Relaxed structures: Mg2AuAg

In Mg2AuAg, every Mg atom was replaced by Ca or Cd. Each began in the structure of Mg2AuAg, and the atoms and the lattice relaxed within its symmetry.

Ca2AuAg (Fm-3m), relaxed in LDA:
{"group": "Fm-3m", "cell": {"a": 7.075}, "sites": [["Ag", "4b", 0, 0, 0.5], ["Au", "4a", 0, 0, 0], ["Ca", "8c", 0.25, 0.25, 0.25]]}

Cd2AuAg (Fm-3m), relaxed in LDA:
{"group": "Fm-3m", "cell": {"a": 6.539}, "sites": [["Ag", "4b", 0, 0, 0.5], ["Au", "4a", 0, 0, 0], ["Cd", "8c", 0.25, 0.25, 0.25]]}

Cd2AuAg (Fm-3m), held on the lattice of Mg2AuAg, relaxed in LDA:
{"group": "Fm-3m", "cell": {"a": 6.444}, "sites": [["Ag", "4b", 0, 0, 0.5], ["Au", "4a", 0, 0, 0], ["Cd", "8c", 0.25, 0.25, 0.25]]}
